Relaxed structures from a DFT study of interstitial F in GaP (F-43m)

They can include metastable forms and reference structures, such as a clean host or a free molecule. Learned potentials proposed many of the starting structures, and made any amorphous part.

A periodic cell (FGa27P27, charge +1), relaxed in HSE06:
55
Lattice="-8.178 0 8.178 0 8.178 8.178 -8.178 8.178 0" pbc="T T T"
Ga -10.773 8.176 2.598
Ga -2.721 5.417 2.722
Ga -5.448 8.153 2.733
P -4.082 4.049 4.083
P -6.806 6.785 4.082
P -9.5 9.521 4.058
Ga -5.073 0.306 5.075
Ga -5.439 5.427 5.439
Ga -8.164 8.153 5.439
Ga -2.732 8.154 5.447
Ga -10.89 10.856 5.422
Ga -8.168 2.734 5.452
Ga -10.902 5.454 5.455
Ga -5.46 10.885 5.461
Ga -8.327 13.482 5.456
P -6.805 4.079 6.807
P -9.527 6.793 6.805
P -4.08 6.786 6.806
P -12.227 9.538 6.84
P -6.811 9.51 6.812
P -9.603 12.149 6.85
Ga -8.189 0.094 8.188
Ga -5.45 2.734 8.168
Ga -8.171 5.433 8.172
Ga -10.899 8.112 8.178
Ga -5.437 8.154 8.164
Ga -8.192 10.818 8.193
Ga -10.925 13.588 8.168
Ga -5.458 13.475 8.334
P -9.53 4.074 9.532
P -6.803 6.795 9.527
P -14.96 9.546 9.55
P -4.058 9.52 9.505
P -9.461 14.923 9.463
P -12.283 6.775 9.55
P -9.563 9.48 9.562
P -6.85 12.146 9.609
P -12.27 12.247 9.555
Ga -5.452 5.455 10.899
Ga -8.176 8.115 10.897
Ga -16.326 10.92 10.904
Ga -10.911 10.873 10.909
Ga -5.422 10.854 10.895
Ga -8.17 13.586 10.927
P -12.116 14.989 12.116
P -6.84 9.535 12.233
P -9.549 6.777 12.281
P -12.274 9.523 12.274
P -9.556 12.244 12.272
P -14.985 12.281 12.295
F -14.104 15.118 14.133
P -9.551 9.547 14.961
P -12.295 12.279 14.989
P -15.271 14.664 15.275
Ga -10.905 10.919 16.33

A periodic cell (FGa27P27, net moment 1 μB), relaxed in HSE06:
55
Lattice="-8.178 0 8.178 0 8.178 8.178 -8.178 8.178 0" pbc="T T T"
Ga -2.612 0.013 2.615
Ga -2.729 5.42 2.731
Ga -5.444 8.159 2.726
P -4.086 4.038 4.087
P -6.808 6.791 4.078
P -9.51 9.538 4.062
Ga -5.158 0.164 5.16
Ga -8.167 2.731 5.447
Ga -5.431 5.438 5.433
Ga -10.89 5.461 5.43
Ga -8.162 8.17 5.431
Ga -2.725 8.159 5.444
Ga -10.913 10.84 5.444
Ga -5.45 10.902 5.451
Ga -8.267 13.521 5.462
P -6.799 4.088 6.8
P -9.518 6.8 6.799
P -4.075 6.792 6.811
P -12.259 9.508 6.834
P -6.804 9.521 6.806
P -9.6 12.152 6.817
P -7.336 14.512 7.34
Ga -8.183 0.109 8.185
Ga -5.445 2.733 8.166
Ga -8.169 5.438 8.17
Ga -10.898 8.121 8.176
Ga -5.431 8.17 8.163
Ga -8.182 10.853 8.184
Ga -10.887 13.602 8.164
Ga -5.46 13.521 8.272
P -9.533 4.08 9.535
P -12.274 6.777 9.547
P -6.798 6.801 9.52
P -9.546 9.488 9.548
P -4.061 9.536 9.514
P -12.252 12.249 9.535
P -9.485 14.979 9.487
P -14.96 9.564 9.557
P -6.817 12.153 9.604
Ga -5.428 5.462 10.888
Ga -8.175 8.123 10.9
Ga -5.445 10.839 10.914
Ga -16.323 10.934 10.913
Ga -10.898 10.878 10.899
Ga -8.164 13.602 10.889
P -12.102 14.994 12.102
P -9.544 6.777 12.277
P -12.267 9.53 12.268
P -6.834 9.509 12.262
P -9.534 12.249 12.255
P -14.967 12.292 12.275
F -14.035 14.954 14.036
P -9.557 9.562 14.965
P -12.275 12.291 14.971
Ga -10.913 10.933 16.326

A periodic cell (FGa27P27, charge -1), relaxed in HSE06:
55
Lattice="-8.178 0 8.178 0 8.178 8.178 -8.178 8.178 0" pbc="T T T"
Ga -0.015 0.016 0.016
Ga -2.743 2.741 0.028
Ga -5.468 5.465 0.032
Ga -2.738 0.038 2.741
Ga -5.468 2.737 2.741
Ga -0.028 2.74 2.744
Ga -8.176 5.465 2.74
Ga -2.738 5.468 2.74
Ga -5.463 8.181 2.745
P -4.099 4.098 4.104
P -6.829 6.828 4.106
P -9.55 9.552 4.109
Ga -5.468 0.037 5.469
Ga -8.179 2.744 5.465
Ga -2.739 2.736 5.472
Ga -5.465 5.464 5.467
Ga -0.031 5.466 5.47
Ga -8.195 8.184 5.49
Ga -2.744 8.182 5.465
P -6.83 4.104 6.833
P -9.573 6.799 6.809
P -4.102 6.827 6.832
P -12.278 9.549 6.838
P -6.817 9.556 6.822
P -9.55 12.275 6.834
Ga -5.464 2.741 8.179
Ga -8.191 5.489 8.198
Ga -2.737 5.463 8.177
Ga -10.892 8.181 8.189
Ga -5.487 8.182 8.2
Ga -8.19 10.891 8.193
P -12.273 12.275 9.491
P -9.555 4.099 9.557
P -12.281 6.83 9.555
P -6.797 6.795 9.583
P -15.003 9.556 9.559
P -9.557 9.552 9.565
P -4.104 9.553 9.553
P -6.832 12.276 9.554
P -9.556 15.005 9.559
Ga -8.182 8.177 10.896
Ga -10.952 10.957 10.953
Ga -13.567 13.573 10.996
P -9.555 6.83 12.285
P -12.279 9.502 12.28
P -6.835 9.551 12.281
P -15.075 12.275 12.291
F -12.287 12.308 12.284
P -9.492 12.278 12.276
P -12.278 15.088 12.284
Ga -13.602 10.963 13.603
Ga -10.984 13.585 13.58
P -9.557 9.556 15.005
P -15.005 15.006 15.008
P -12.286 12.278 15.074

A periodic cell (FGa27P27, charge +1), relaxed in DD-RSH-CAM:
55
Lattice="-8.178 0 8.178 0 8.178 8.178 -8.178 8.178 0" pbc="T T T"
Ga -2.726 5.414 2.727
Ga -5.449 8.155 2.736
P -4.083 4.041 4.084
P -6.806 6.784 4.083
P -9.502 9.521 4.056
Ga -5.085 0.275 5.088
Ga -8.168 2.737 5.45
Ga -5.436 5.425 5.437
Ga -8.164 8.155 5.436
Ga -2.736 8.156 5.446
Ga -10.895 10.845 5.425
Ga -0.151 5.308 5.46
Ga -10.901 5.454 5.455
Ga -5.463 10.887 5.463
P -6.806 4.083 6.807
P -9.524 6.795 6.804
P -4.081 6.786 6.805
P -12.235 9.525 6.844
P -6.812 9.508 6.813
P -9.605 12.144 6.851
Ga -8.177 0.115 8.176
Ga -5.447 2.737 8.167
Ga -8.175 5.431 8.175
Ga -10.898 8.107 8.181
Ga -5.435 8.155 8.164
Ga -8.192 10.815 8.194
Ga -10.923 13.589 8.166
Ga -5.463 13.479 8.337
P -9.444 14.922 9.445
P -9.535 4.073 9.537
P -6.804 6.796 9.524
P -4.055 9.52 9.506
P -12.285 6.776 9.555
P -9.563 9.476 9.563
P -14.954 9.556 9.555
P -6.851 12.139 9.612
P -12.267 12.249 9.554
Ga -10.76 16.352 10.763
Ga -5.452 5.456 10.897
Ga -8.18 8.11 10.898
Ga -5.425 10.842 10.901
Ga -16.325 10.925 10.909
Ga -10.908 10.873 10.908
Ga -8.167 13.587 10.925
P -12.107 14.985 12.108
P -6.845 9.522 12.242
P -9.553 6.778 12.282
P -12.275 9.53 12.274
P -9.555 12.248 12.269
P -14.983 12.29 12.298
F -14.107 15.12 14.138
P -9.556 9.556 14.957
P -12.299 12.287 14.987
P -15.258 14.684 15.263
Ga -10.91 10.924 16.329

A periodic cell (FGa27P27, net moment 1 μB), relaxed in DD-RSH-CAM:
55
Lattice="-8.178 0 8.178 0 8.178 8.178 -8.178 8.178 0" pbc="T T T"
Ga -2.609 0.022 2.612
Ga -2.724 5.41 2.725
Ga -5.445 8.157 2.721
P -4.09 4.048 4.091
P -6.806 6.792 4.074
P -9.511 9.54 4.071
Ga -5.182 0.129 5.183
Ga -8.168 2.732 5.443
Ga -5.44 5.436 5.441
Ga -8.158 8.168 5.433
Ga -2.719 8.157 5.447
Ga -10.926 10.835 5.447
Ga -8.266 13.521 5.453
P -6.805 4.08 6.807
P -9.525 6.804 6.795
P -4.072 6.791 6.808
P -12.268 9.498 6.84
P -6.802 9.528 6.805
P -9.601 12.153 6.812
P -7.325 14.512 7.329
Ga -8.182 0.113 8.183
Ga -5.44 2.733 8.169
Ga -8.166 5.447 8.167
Ga -10.898 8.123 8.181
Ga -5.431 8.167 8.16
Ga -8.182 10.857 8.183
Ga -10.879 13.605 8.163
Ga -5.452 13.519 8.27
P -9.523 4.08 9.525
P -12.271 6.775 9.549
P -6.794 6.805 9.526
P -9.546 9.494 9.548
P -4.07 9.539 9.515
P -12.245 12.254 9.535
P -9.48 14.986 9.484
P -14.962 9.571 9.559
P -6.813 12.153 9.604
Ga -8.18 8.123 10.9
Ga -5.449 10.835 10.928
Ga -16.326 10.934 10.917
Ga -10.901 10.874 10.901
Ga -13.6 13.639 10.891
Ga -8.162 13.603 10.883
P -12.098 14.998 12.097
P -9.535 12.252 12.248
P -9.548 6.774 12.272
P -12.266 9.522 12.269
P -6.84 9.499 12.271
P -14.964 12.294 12.273
Ga -13.624 10.901 13.625
Ga -10.892 13.638 13.601
F -14.03 14.954 14.033
P -9.559 9.571 14.965
P -12.273 12.293 14.968
Ga -10.917 10.934 16.329

A periodic cell (FGa27P27, charge -1), relaxed in DD-RSH-CAM:
55
Lattice="-8.178 0 8.178 0 8.178 8.178 -8.178 8.178 0" pbc="T T T"
Ga -0.019 0.017 0.017
Ga -2.744 2.744 0.034
Ga -5.468 5.467 0.034
Ga -2.741 0.042 2.742
Ga -5.47 2.739 2.739
Ga -0.035 2.74 2.743
Ga -8.172 5.467 2.737
Ga -2.739 5.467 2.741
Ga -5.464 8.181 2.741
P -4.104 4.099 4.107
P -6.829 6.832 4.108
P -9.547 9.547 4.115
Ga -5.472 0.042 5.474
Ga -8.179 2.74 5.465
Ga -2.736 2.739 5.473
Ga -5.467 5.466 5.47
Ga -0.033 5.466 5.47
Ga -8.195 8.181 5.498
Ga -2.739 8.181 5.465
P -6.832 4.102 6.834
P -9.581 6.79 6.802
P -4.105 6.833 6.833
P -12.272 9.549 6.84
P -6.809 9.557 6.815
P -9.546 12.272 6.841
Ga -5.466 2.738 8.178
Ga -8.185 5.498 8.195
Ga -2.735 5.469 8.173
Ga -10.887 8.18 8.187
Ga -5.497 8.178 8.202
Ga -8.187 10.881 8.191
P -4.111 9.55 9.549
P -12.27 12.273 9.488
P -6.835 12.272 9.549
P -9.55 4.107 9.552
P -12.276 6.832 9.554
P -6.789 6.783 9.595
P -15.006 9.556 9.561
P -9.564 9.556 9.57
P -9.558 15.005 9.561
Ga -8.18 8.178 10.888
Ga -10.953 10.958 10.956
Ga -13.56 13.568 10.999
P -9.55 6.832 12.278
P -12.279 9.5 12.28
P -6.836 9.55 12.276
P -15.076 12.274 12.288
F -12.284 12.306 12.286
P -9.49 12.278 12.275
P -12.281 15.09 12.287
Ga -13.599 10.965 13.599
Ga -10.985 13.585 13.577
P -9.56 9.558 15.007
P -15.007 15.005 15.009
P -12.287 12.28 15.072
